Relaxed structures: NiMn

The amount of W in NiMn was varied, by putting it in place of one Mn atom in cells of 54, 32 and 16 atoms. In each cell the atoms and the lattice relaxed.

NiMn (Pm-3m), spin-polarized, relaxed in MS1 (VASP):
{"group": "Pm-3m", "cell": {"a": 2.912}, "sites": [["Mn", "1a", 0, 0, 0], ["Ni", "1b", 0.5, 0.5, 0.5]]}

NiMn (Pm-3m), spin-polarized, relaxed in MS2 (VASP):
{"group": "Pm-3m", "cell": {"a": 2.898}, "sites": [["Mn", "1a", 0, 0, 0], ["Ni", "1b", 0.5, 0.5, 0.5]]}

W substituting for Mn in NiMn (Pm-3m), 3.7% W, spin-polarized, relaxed in r2SCAN (our DFT code):
{"group": "Pm-3m", "cell": {"a": 8.767}, "sites": [["Mn", "6e", 0, 0, 0.335], ["Mn", "8g", 0.3336, 0.3336, 0.3336], ["Mn", "12i", 0, 0.3337, 0.3337], ["Ni", "1b", 0.5, 0.5, 0.5], ["Ni", "6f", 0.1671, 0.5, 0.5], ["Ni", "8g", 0.166, 0.166, 0.166], ["Ni", "12j", 0.167, 0.167, 0.5], ["W", "1a", 0, 0, 0]]}

W substituting for Mn in NiMn (Pm-3m), 3.7% W, spin-polarized, relaxed in PBEsol (our DFT code):
{"group": "Pm-3m", "cell": {"a": 8.609}, "sites": [["Mn", "6e", 0, 0, 0.3272], ["Mn", "8g", 0.3342, 0.3342, 0.3342], ["Mn", "12i", 0, 0.3336, 0.3336], ["Ni", "1b", 0.5, 0.5, 0.5], ["Ni", "6f", 0.1663, 0.5, 0.5], ["Ni", "8g", 0.1713, 0.1713, 0.1713], ["Ni", "12j", 0.1648, 0.1648, 0.5], ["W", "1a", 0, 0, 0]]}

W substituting for Mn in NiMn (Pm-3m), 6.25% W, spin-polarized, relaxed in r2SCAN (our DFT code):
{"group": "Fm-3m", "cell": {"a": 11.701}, "sites": [["Mn", "4b", 0, 0, 0.5], ["Mn", "8c", 0.25, 0.25, 0.25], ["Mn", "24d", 0, 0.25, 0.25], ["Mn", "24e", 0, 0, 0.2519], ["Ni", "32f", 0.1245, 0.1245, 0.1245], ["Ni", "32f", 0.1251, 0.1251, 0.3749], ["W", "4a", 0, 0, 0]]}

W substituting for Mn in NiMn (Pm-3m), 6.25% W, spin-polarized, relaxed in PBEsol (our DFT code):
{"group": "Fm-3m", "cell": {"a": 11.473}, "sites": [["Mn", "4b", 0, 0, 0.5], ["Mn", "8c", 0.25, 0.25, 0.25], ["Mn", "24d", 0, 0.25, 0.25], ["Mn", "24e", 0, 0, 0.2463], ["Ni", "32f", 0.1241, 0.1241, 0.3759], ["Ni", "32f", 0.1278, 0.1278, 0.1278], ["W", "4a", 0, 0, 0]]}

W substituting for Mn in NiMn (Pm-3m), 12.5% W, spin-polarized, relaxed in r2SCAN (our DFT code):
{"group": "Pm-3m", "cell": {"a": 5.862}, "sites": [["Mn", "1b", 0.5, 0.5, 0.5], ["Mn", "3c", 0, 0.5, 0.5], ["Mn", "3d", 0, 0, 0.5], ["Ni", "8g", 0.2488, 0.2488, 0.2488], ["W", "1a", 0, 0, 0]]}

W substituting for Mn in NiMn (Pm-3m), 12.5% W, spin-polarized, relaxed in PBEsol (our DFT code):
{"group": "Pm-3m", "cell": {"a": 5.759}, "sites": [["Mn", "1b", 0.5, 0.5, 0.5], ["Mn", "3c", 0, 0.5, 0.5], ["Mn", "3d", 0, 0, 0.5], ["Ni", "8g", 0.2511, 0.2511, 0.2511], ["W", "1a", 0, 0, 0]]}

W substituting for Mn in NiMn (Pm-3m), 12.5% W, spin-polarized, relaxed in LDA (GPAW):
{"group": "Pm-3m", "cell": {"a": 5.658}, "sites": [["Mn", "1b", 0.5, 0.5, 0.5], ["Mn", "3c", 0, 0.5, 0.5], ["Mn", "3d", 0, 0, 0.5], ["Ni", "8g", 0.2538, 0.2538, 0.2538], ["W", "1a", 0, 0, 0]]}

W substituting for Mn in NiMn (Pm-3m), 12.5% W, spin-polarized, relaxed in MS1 (VASP):
{"group": "Pm-3m", "cell": {"a": 5.847}, "sites": [["Mn", "1b", 0.5, 0.5, 0.5], ["Mn", "3c", 0, 0.5, 0.5], ["Mn", "3d", 0, 0, 0.5], ["Ni", "8g", 0.2496, 0.2496, 0.2496], ["W", "1a", 0, 0, 0]]}

W substituting for Mn in NiMn (Pm-3m), 12.5% W, spin-polarized, relaxed in MS2 (VASP):
{"group": "Pm-3m", "cell": {"a": 5.809}, "sites": [["Mn", "1b", 0.5, 0.5, 0.5], ["Mn", "3c", 0, 0.5, 0.5], ["Mn", "3d", 0, 0, 0.5], ["Ni", "8g", 0.2503, 0.2503, 0.2503], ["W", "1a", 0, 0, 0]]}

W substituting for Mn in NiMn (Pm-3m), 12.5% W, spin-polarized, relaxed in HISS (our DFT code):
{"group": "Pm-3m", "cell": {"a": 5.961}, "sites": [["Mn", "1b", 0.5, 0.5, 0.5], ["Mn", "3c", 0, 0.5, 0.5], ["Mn", "3d", 0, 0, 0.5], ["Ni", "8g", 0.2492, 0.2492, 0.2492], ["W", "1a", 0, 0, 0]]}

W substituting for Mn in NiMn (Pm-3m), 12.5% W, spin-polarized, relaxed in HSE06 (our DFT code):
{"group": "Pm-3m", "cell": {"a": 5.961}, "sites": [["Mn", "1b", 0.5, 0.5, 0.5], ["Mn", "3c", 0, 0.5, 0.5], ["Mn", "3d", 0, 0, 0.5], ["Ni", "8g", 0.2496, 0.2496, 0.2496], ["W", "1a", 0, 0, 0]]}

W substituting for Mn in NiMn (Pm-3m), 12.5% W, spin-polarized, relaxed in WC (SIESTA):
{"group": "Pm-3m", "cell": {"a": 5.784}, "sites": [["Mn", "1b", 0.5, 0.5, 0.5], ["Mn", "3c", 0, 0.5, 0.5], ["Mn", "3d", 0, 0, 0.5], ["Ni", "8g", 0.2507, 0.2507, 0.2507], ["W", "1a", 0, 0, 0]]}
